Relaxed structures: PdCuAsO

One point defect at a time was put into PdCuAsO: As-on-Cu antisite; Pd-on-Cu antisite; Pd vacancy. The perfect cell has 32 atoms. Its lattice was held, and the atoms relaxed.

PdCuAsO (P4/nmm), relaxed in r2SCAN (VASP):
{"group": "P4/nmm", "origin": 2, "cell": {"a": 3.918, "c": 8.602}, "sites": [["As", "2c", 0.25, 0.25, 0.1767], ["Cu", "2c", 0.25, 0.25, 0.4669], ["O", "2b", 0.25, 0.75, 0.5], ["Pd", "2a", 0.25, 0.75, 0]]}

A neutral As-on-Cu antisite in PdCuAsO (P4/nmm), 32-atom cell, relaxed in r2SCAN (VASP):
{"group": "I4mm", "cell": {"a": 7.835, "c": 17.204}, "sites": [["As", "2a", 0, 0, 0.0899], ["As", "2a", 0, 0, 0.2327], ["As", "2a", 0, 0, 0.5835], ["As", "4b", 0, 0.5, 0.0873], ["As", "8c", 0.2467, 0.2467, 0.9126], ["Cu", "2a", 0, 0, 0.7227], ["Cu", "4b", 0, 0.5, 0.2245], ["Cu", "8c", 0.2443, 0.2443, 0.7707], ["O", "8d", 0, 0.226, 0.2591], ["O", "8d", 0, 0.2563, 0.7438], ["Pd", "8d", 0, 0.2496, 0.0024], ["Pd", "8d", 0, 0.2509, 0.4984]]}

A neutral As-on-Cu antisite in PdCuAsO (P4/nmm), 32-atom cell, relaxed in PBEsol (VASP):
{"group": "I4mm", "cell": {"a": 7.771, "c": 17.227}, "sites": [["As", "2a", 0, 0, 0.088], ["As", "2a", 0, 0, 0.2319], ["As", "2a", 0, 0, 0.5846], ["As", "4b", 0, 0.5, 0.0876], ["As", "8c", 0.248, 0.248, 0.9117], ["Cu", "2a", 0, 0, 0.721], ["Cu", "4b", 0, 0.5, 0.2234], ["Cu", "8c", 0.2438, 0.2438, 0.7729], ["O", "8d", 0, 0.23, 0.2605], ["O", "8d", 0, 0.2555, 0.7435], ["Pd", "8d", 0, 0.2501, 0.0008], ["Pd", "8d", 0, 0.2508, 0.4988]]}

A neutral Pd-on-Cu antisite in PdCuAsO (P4/nmm), 32-atom cell, relaxed in r2SCAN (VASP):
{"group": "I4mm", "cell": {"a": 7.835, "c": 17.204}, "sites": [["As", "2a", 0, 0, 0.0896], ["As", "2a", 0, 0, 0.5869], ["As", "4b", 0, 0.5, 0.0868], ["As", "8c", 0.2494, 0.2494, 0.912], ["Cu", "2a", 0, 0, 0.7332], ["Cu", "4b", 0, 0.5, 0.2271], ["Cu", "8c", 0.2464, 0.2464, 0.7695], ["O", "8d", 0, 0.2473, 0.7477], ["O", "8d", 0, 0.2561, 0.2538], ["Pd", "2a", 0, 0, 0.2315], ["Pd", "8d", 0, 0.2493, 0.0001], ["Pd", "8d", 0, 0.2499, 0.4996]]}

A neutral Pd-on-Cu antisite in PdCuAsO (P4/nmm), 32-atom cell, relaxed in PBEsol (VASP):
{"group": "I4mm", "cell": {"a": 7.771, "c": 17.227}, "sites": [["As", "2a", 0, 0, 0.0905], ["As", "2a", 0, 0, 0.5873], ["As", "4b", 0, 0.5, 0.0874], ["As", "8c", 0.2491, 0.2491, 0.9114], ["Cu", "2a", 0, 0, 0.7275], ["Cu", "4b", 0, 0.5, 0.2253], ["Cu", "8c", 0.2454, 0.2454, 0.7721], ["O", "8d", 0, 0.2495, 0.7464], ["O", "8d", 0, 0.2554, 0.2552], ["Pd", "2a", 0, 0, 0.2304], ["Pd", "8d", 0, 0.2492, 0.0003], ["Pd", "8d", 0, 0.2501, 0.4994]]}

A neutral Pd vacancy in PdCuAsO (P4/nmm), 32-atom cell, relaxed in r2SCAN (VASP):
{"group": "I-4m2", "cell": {"a": 7.835, "c": 17.204}, "sites": [["As", "8i", 0, 0.166, 0.4273], ["As", "8i", 0, 0.2496, 0.9127], ["Cu", "8i", 0, 0.2495, 0.7673], ["Cu", "8i", 0, 0.2506, 0.267], ["O", "2c", 0, 0.5, 0.25], ["O", "2d", 0, 0.5, 0.75], ["O", "4e", 0, 0, 0.2524], ["O", "8h", 0.2475, 0.2525, 0.25], ["Pd", "2a", 0, 0, 0], ["Pd", "4f", 0, 0.5, 0.504], ["Pd", "8g", 0.2475, 0.2475, 0]]}

A neutral Pd vacancy in PdCuAsO (P4/nmm), 32-atom cell, relaxed in PBEsol (VASP):
{"group": "I-4m2", "cell": {"a": 7.771, "c": 17.227}, "sites": [["As", "8i", 0, 0.1683, 0.427], ["As", "8i", 0, 0.2492, 0.912], ["Cu", "8i", 0, 0.2486, 0.7687], ["Cu", "8i", 0, 0.2515, 0.2718], ["O", "2c", 0, 0.5, 0.25], ["O", "2d", 0, 0.5, 0.75], ["O", "4e", 0, 0, 0.2557], ["O", "8h", 0.2481, 0.2519, 0.25], ["Pd", "2a", 0, 0, 0], ["Pd", "4f", 0, 0.5, 0.5039], ["Pd", "8g", 0.2468, 0.2468, 0]]}
